Relaxed structures: GaAl2As2Sb

One point defect at a time was put into GaAl2As2Sb: Al vacancy (site 3 of 4); Ga-on-As antisite (site 2 of 4). The perfect cell has 48 atoms. Its lattice was held, and the atoms relaxed.

GaAl2As2Sb (P1), relaxed in r2SCAN+D4:
48
Lattice="-8.3206 2.0563 -6.7212 2.3702 8.2301 -6.7108 2.3684 -8.2303 -6.7117" pbc="T T T"
As -3.515 2.056 -17.598
Al -1.202 2.057 -16.782
Al -4.63 -0.001 -16.742
Al -4.63 4.114 -16.741
As -1.264 -2.059 -14.289
Sb 2.372 -0.001 -14.265
As -1.264 2.056 -14.289
As -4.698 -4.117 -14.247
As -4.697 -0.002 -14.247
As -4.697 4.113 -14.247
As -4.696 8.228 -14.247
Ga 1.05 -2.059 -13.466
Ga 1.051 2.056 -13.466
Ga -5.834 -2.059 -13.388
Al -2.381 -0.001 -13.429
Ga -5.833 2.056 -13.388
Al -2.381 4.114 -13.429
Ga -5.833 6.171 -13.387
As -2.469 -4.116 -10.94
As -5.885 -2.059 -10.887
Sb 1.196 -2.058 -10.898
As -2.469 -0.001 -10.94
As -5.885 2.056 -10.887
Sb 1.197 2.058 -10.898
As -2.469 4.114 -10.94
As -5.884 6.171 -10.887
As -2.468 8.229 -10.94
Al -0.163 -4.115 -10.135
Al -3.572 -2.058 -10.071
Al -0.162 0 -10.135
Al -3.571 2.057 -10.07
Al -0.162 4.115 -10.135
Al -3.571 6.172 -10.07
Al -7 -0.001 -10.03
Al -6.999 4.114 -10.03
Sb 0.003 -4.116 -7.554
As -3.633 -2.059 -7.578
Sb 0.003 -0.001 -7.553
As -3.633 2.056 -7.578
Sb 0.004 4.114 -7.553
Ga -1.319 -2.058 -6.755
Ga -1.319 2.057 -6.755
Al -4.75 -0.001 -6.718
Ga -8.202 2.056 -6.676
Al -4.75 4.114 -6.718
Sb -1.173 -2.057 -4.187
Sb -1.173 2.058 -4.187
Al -2.532 0 -3.424

A neutral Al vacancy (site 3 of 4) in GaAl2As2Sb (P1), 48-atom cell, relaxed in r2SCAN:
47
Lattice="-8.3426 2.0647 -6.7433 2.384 8.2571 -6.7443 2.3849 -8.2575 -6.7445" pbc="T T T"
As -3.581 2.014 -17.686
Al -1.266 2.067 -16.892
Al -4.578 4.091 -16.84
As -4.765 -0.004 -14.463
As -1.266 -2.056 -14.353
As -1.293 2.051 -14.38
As -4.708 -4.09 -14.334
Sb 2.411 -0.013 -14.306
As -4.718 4.094 -14.33
As -4.734 8.254 -14.287
Al -2.397 -4.113 -13.492
Al -2.48 -0.009 -13.536
Ga 1.013 2.058 -13.546
Al -2.401 4.114 -13.504
Ga -5.792 -6.144 -13.384
Ga 1.016 -2.057 -13.398
Ga -5.781 -1.989 -13.423
Ga -5.775 1.984 -13.422
Ga -5.786 6.142 -13.339
As -2.443 -4.115 -10.99
As -2.452 -0.023 -11.016
As -2.488 4.129 -10.998
As -2.504 8.257 -10.994
As -5.909 -2.056 -10.916
Sb 1.212 2.036 -10.941
As -5.899 2.055 -10.919
As -5.984 6.304 -10.9
Sb 1.66 -2.057 -10.82
Al -0.103 -4.011 -10.224
Al -0.116 -0.139 -10.242
Al -0.2 4.12 -10.168
Al -3.582 -2.066 -10.124
Al -3.567 2.044 -10.123
Al -6.928 4.185 -10.101
Al -3.663 6.187 -10.141
Al -6.996 0.001 -10.031
Sb 0.039 -4.132 -7.595
As -3.655 -2.066 -7.614
Sb 0.045 0 -7.609
As -3.658 2.066 -7.618
Sb 0.036 4.148 -7.545
Ga -1.338 -2.071 -6.798
Ga -1.352 2.057 -6.795
Al -4.788 -0.002 -6.749
Sb -1.174 -2.056 -4.196
Sb -1.148 2.089 -4.195
Al -2.593 0.009 -3.436

A neutral Al vacancy (site 3 of 4) in GaAl2As2Sb (P1), 48-atom cell, relaxed in PBEsol:
47
Lattice="-8.3319 2.0605 -6.7369 2.3716 8.2486 -6.7238 2.37 -8.2502 -6.7263" pbc="T T T"
As -3.631 1.947 -17.612
Al -1.295 2.076 -16.857
Al -4.581 4.072 -16.809
As -4.779 -0.005 -14.503
As -4.732 -4.096 -14.303
As -1.279 -2.053 -14.309
As -1.309 2.051 -14.348
As -4.736 4.095 -14.297
Sb 2.383 -0.029 -14.246
As -4.753 8.245 -14.25
Al -2.417 -4.109 -13.465
Al -2.505 -0.008 -13.521
Ga 0.995 2.054 -13.509
Al -2.414 4.113 -13.476
Ga -5.784 -1.981 -13.416
Ga -5.776 1.972 -13.414
Ga -5.804 -6.143 -13.332
Ga 0.982 -2.056 -13.294
Ga -5.795 6.139 -13.298
As -2.447 -4.111 -10.969
As -2.453 -0.028 -11.004
As -2.505 4.132 -10.972
As -2.52 8.254 -10.966
As -5.916 -2.06 -10.914
As -5.896 2.046 -10.914
Sb 1.193 2.021 -10.904
As -6.016 6.337 -10.853
Sb 1.796 -2.065 -10.738
Al -0.105 -0.2 -10.255
Al -0.095 -3.956 -10.234
Al -3.589 -2.065 -10.114
Al -3.565 2.037 -10.105
Al -0.216 4.117 -10.129
Al -6.922 4.178 -10.086
Al -3.674 6.188 -10.11
Al -6.996 -0.004 -10.015
Sb 0.034 -4.132 -7.601
As -3.657 -2.062 -7.606
Sb 0.043 -0.001 -7.617
As -3.662 2.065 -7.605
Sb 0.021 4.155 -7.505
Ga -1.337 -2.071 -6.797
Ga -1.355 2.051 -6.781
Al -4.788 -0.002 -6.74
Sb -1.176 -2.054 -4.197
Sb -1.152 2.094 -4.182
Al -2.597 0.009 -3.417

A neutral Al vacancy (site 3 of 4) in GaAl2As2Sb (P1), 48-atom cell, relaxed in r2SCAN+D4:
47
Lattice="-8.3206 2.0563 -6.7212 2.3702 8.2301 -6.7108 2.3684 -8.2303 -6.7117" pbc="T T T"
As -3.598 1.989 -17.595
Al -1.283 2.062 -16.818
Al -4.574 4.076 -16.77
As -4.762 -0.004 -14.419
As -4.71 -4.082 -14.273
As -1.275 -2.051 -14.283
As -1.304 2.047 -14.316
As -4.717 4.084 -14.268
Sb 2.389 -0.015 -14.232
As -4.734 8.226 -14.225
Al -2.485 -0.008 -13.483
Ga 0.994 2.052 -13.485
Al -2.405 -4.102 -13.434
Ga -5.774 -1.985 -13.374
Ga -5.767 1.977 -13.374
Al -2.407 4.103 -13.444
Ga -5.789 -6.127 -13.319
Ga 0.998 -2.052 -13.32
Ga -5.781 6.124 -13.28
As -2.451 -0.025 -10.972
As -2.445 -4.105 -10.943
As -5.899 -2.05 -10.877
As -5.888 2.044 -10.88
Sb 1.199 2.034 -10.888
As -2.496 4.118 -10.947
As -2.511 8.23 -10.945
As -5.988 6.29 -10.846
Sb 1.678 -2.052 -10.747
Al -0.106 -3.992 -10.191
Al -0.117 -0.141 -10.206
Al -3.579 -2.06 -10.086
Al -3.563 2.035 -10.083
Al -0.213 4.111 -10.12
Al -6.916 4.165 -10.063
Al -3.666 6.17 -10.094
Al -6.984 -0.001 -9.995
Sb 0.035 -4.119 -7.569
As -3.651 -2.059 -7.585
Sb 0.041 -0.001 -7.58
As -3.656 2.057 -7.588
Sb 0.028 4.133 -7.505
Ga -1.341 -2.064 -6.774
Ga -1.356 2.05 -6.766
Al -4.781 -0.004 -6.724
Sb -1.174 -2.051 -4.181
Sb -1.15 2.075 -4.174
Al -2.594 0.005 -3.42

A neutral Ga-on-As antisite (site 2 of 4) in GaAl2As2Sb (P1), 48-atom cell, spin-polarized, relaxed in r2SCAN:
48
Lattice="-8.3426 2.0647 -6.7433 2.384 8.2571 -6.7443 2.3849 -8.2575 -6.7445" pbc="T T T"
Ga -3.617 2.08 -17.69
Al -4.538 -0.02 -16.768
Al -1.232 2.044 -16.837
Al -4.551 4.157 -16.775
As -4.703 -4.131 -14.355
As -4.706 8.26 -14.356
As -1.254 -2.06 -14.35
As -4.713 -0.026 -14.279
Sb 2.442 0.003 -14.347
As -1.26 2.061 -14.336
As -4.714 4.159 -14.282
Ga 1.059 -2.039 -13.527
Al -2.388 -0.004 -13.476
Ga 1.063 2.04 -13.522
Al -2.389 4.13 -13.483
Ga -5.765 -6.193 -13.353
Ga -5.817 -2.09 -13.429
Ga -5.811 2.068 -13.442
Ga -5.814 6.219 -13.423
As -2.503 -4.137 -11.002
As -2.452 0 -10.978
As -2.475 4.13 -10.984
As -2.502 8.253 -11.007
Sb 1.26 -2.073 -10.935
As -5.896 -2.031 -10.937
As -5.892 2.066 -10.941
Sb 1.254 2.081 -10.932
As -5.901 6.165 -10.931
Al -0.189 -4.13 -10.2
Al -0.138 0.003 -10.195
Al -0.173 4.131 -10.186
Al -3.584 -2.06 -10.121
Al -6.991 0.008 -10.088
Al -3.576 2.063 -10.116
Al -6.997 4.123 -10.086
Al -3.59 6.189 -10.112
Sb 0.022 -4.141 -7.592
As -3.645 -2.069 -7.617
Sb 0.027 0.001 -7.585
As -3.652 2.063 -7.615
Sb 0.025 4.141 -7.578
Ga -1.333 -2.072 -6.803
Al -4.786 -0.007 -6.766
Ga -1.338 2.068 -6.803
Al -4.783 4.134 -6.761
Sb -1.166 -2.061 -4.213
Sb -1.178 2.059 -4.212
Al -2.582 -0.006 -3.453

A neutral Ga-on-As antisite (site 2 of 4) in GaAl2As2Sb (P1), 48-atom cell, spin-polarized, relaxed in PBEsol:
48
Lattice="-8.3319 2.0605 -6.7369 2.3716 8.2486 -6.7238 2.37 -8.2502 -6.7263" pbc="T T T"
Ga -3.639 2.085 -17.655
Al -1.269 2.031 -16.802
Al -4.535 -0.017 -16.724
Al -4.562 4.152 -16.733
As -4.714 -4.13 -14.326
As -1.265 -2.06 -14.313
Sb 2.433 0 -14.309
As -1.27 2.054 -14.304
As -4.716 8.25 -14.326
As -4.724 -0.03 -14.244
As -4.727 4.155 -14.248
Ga 1.045 -2.035 -13.491
Ga 1.048 2.033 -13.488
Al -2.399 4.12 -13.455
Ga -5.822 -2.093 -13.404
Al -2.397 -0.005 -13.445
Ga -5.814 2.064 -13.416
Ga -5.817 6.214 -13.394
Ga -5.76 -6.19 -13.331
As -2.523 -4.143 -10.979
As -2.461 -0.005 -10.952
As -2.49 4.123 -10.961
As -2.516 8.242 -10.985
Sb 1.259 -2.071 -10.902
As -5.901 -2.032 -10.921
As -5.893 2.063 -10.923
Sb 1.245 2.083 -10.903
As -5.904 6.16 -10.911
Al -0.207 -4.122 -10.183
Al -0.146 0.003 -10.174
Al -0.19 4.125 -10.162
Al -3.589 -2.064 -10.102
Al -6.988 0.007 -10.074
Al -3.579 2.057 -10.093
Al -6.994 4.118 -10.071
Al -3.594 6.18 -10.089
Sb 0.017 -4.141 -7.577
As -3.646 -2.072 -7.604
Sb 0.022 -0.002 -7.566
As -3.653 2.059 -7.598
Sb 0.021 4.136 -7.557
Ga -1.337 -2.073 -6.791
Al -4.783 -0.012 -6.758
Ga -1.342 2.065 -6.79
Al -4.778 4.129 -6.75
Sb -1.167 -2.06 -4.204
Sb -1.179 2.058 -4.202
Al -2.587 -0.007 -3.45

A neutral Ga-on-As antisite (site 2 of 4) in GaAl2As2Sb (P1), 48-atom cell, spin-polarized, relaxed in r2SCAN+D4:
48
Lattice="-8.3206 2.0563 -6.7212 2.3702 8.2301 -6.7108 2.3684 -8.2303 -6.7117" pbc="T T T"
Ga -3.628 2.071 -17.617
Al -1.251 2.04 -16.76
Al -4.538 -0.023 -16.696
Al -4.547 4.143 -16.7
As -4.703 -4.119 -14.295
As -1.264 -2.055 -14.284
Sb 2.422 0.001 -14.281
As -1.27 2.053 -14.27
As -4.704 8.231 -14.296
As -4.711 -0.029 -14.218
As -4.712 4.144 -14.219
Ga 1.042 -2.033 -13.465
Ga 1.047 2.032 -13.46
Ga -5.812 -2.086 -13.375
Al -2.393 -0.005 -13.417
Ga -5.803 2.059 -13.388
Al -2.393 4.115 -13.422
Ga -5.807 6.198 -13.367
Ga -5.759 -6.175 -13.303
As -2.51 -4.125 -10.954
As -2.51 8.227 -10.959
Sb 1.247 -2.067 -10.882
As -5.887 -2.025 -10.894
As -2.454 -0.001 -10.929
As -5.882 2.058 -10.898
Sb 1.247 2.072 -10.88
As -2.476 4.115 -10.934
As -5.891 6.141 -10.886
Al -0.203 -4.116 -10.156
Al -3.582 -2.053 -10.078
Al -6.979 0.008 -10.051
Al -0.146 0.003 -10.15
Al -3.574 2.055 -10.073
Al -0.181 4.115 -10.14
Al -3.587 6.167 -10.069
Al -6.984 4.107 -10.049
Sb 0.015 -4.128 -7.558
As -3.641 -2.063 -7.585
As -3.648 2.056 -7.583
Sb 0.022 0 -7.55
Sb 0.02 4.126 -7.542
Ga -1.336 -2.065 -6.775
Ga -1.341 2.061 -6.775
Al -4.778 -0.008 -6.74
Al -4.773 4.119 -6.735
Sb -1.167 -2.054 -4.194
Sb -1.178 2.052 -4.193
Al -2.583 -0.005 -3.443
